Relaxed structures: PbSbAsO6

Biaxial strain was applied to PbSbAsO6 in the (0001) plane. Positive strain is tensile. The atoms and the rest of the lattice relaxed, so that the only stress is the imposed one.

PbSbAsO6 (P312), -2.4% biaxial strain in the (0001) plane, relaxed in PBEsol (Quantum ESPRESSO):
{"group": "P312", "cell": {"a": 5.027, "c": 5.546}, "sites": [["As", "1b", 0, 0, 0.5], ["O", "6l", 0.3142, 0.0326, 0.3029], ["Pb", "1c", "1/3", "2/3", 0], ["Sb", "1f", "2/3", "1/3", 0.5]]}

PbSbAsO6 (P312), -1.2% biaxial strain in the (0001) plane, relaxed in PBEsol (Quantum ESPRESSO):
{"group": "P312", "cell": {"a": 5.089, "c": 5.477}, "sites": [["As", "1b", 0, 0, 0.5], ["O", "6l", 0.3143, 0.0355, 0.3013], ["Pb", "1c", "1/3", "2/3", 0], ["Sb", "1f", "2/3", "1/3", 0.5]]}

PbSbAsO6 (P312), +1.2% biaxial strain in the (0001) plane, relaxed in PBEsol (Quantum ESPRESSO):
{"group": "P312", "cell": {"a": 5.213, "c": 5.342}, "sites": [["As", "1b", 0, 0, 0.5], ["O", "6l", 0.3143, 0.0401, 0.298], ["Pb", "1c", "1/3", "2/3", 0], ["Sb", "1f", "2/3", "1/3", 0.5]]}

PbSbAsO6 (P312), +2.4% biaxial strain in the (0001) plane, relaxed in PBEsol (Quantum ESPRESSO):
{"group": "P312", "cell": {"a": 5.275, "c": 5.276}, "sites": [["As", "1b", 0, 0, 0.5], ["O", "6l", 0.3143, 0.0417, 0.2964], ["Pb", "1c", "1/3", "2/3", 0], ["Sb", "1f", "2/3", "1/3", 0.5]]}

PbSbAsO6 (P312), +2.4% biaxial strain in the (0001) plane, other dimensions held, relaxed in PBEsol (Quantum ESPRESSO):
{"group": "P312", "cell": {"a": 5.275, "c": 5.409}, "sites": [["As", "1b", 0, 0, 0.5], ["O", "6l", 0.3144, 0.0409, 0.3007], ["Pb", "1c", "1/3", "2/3", 0], ["Sb", "1f", "2/3", "1/3", 0.5]]}
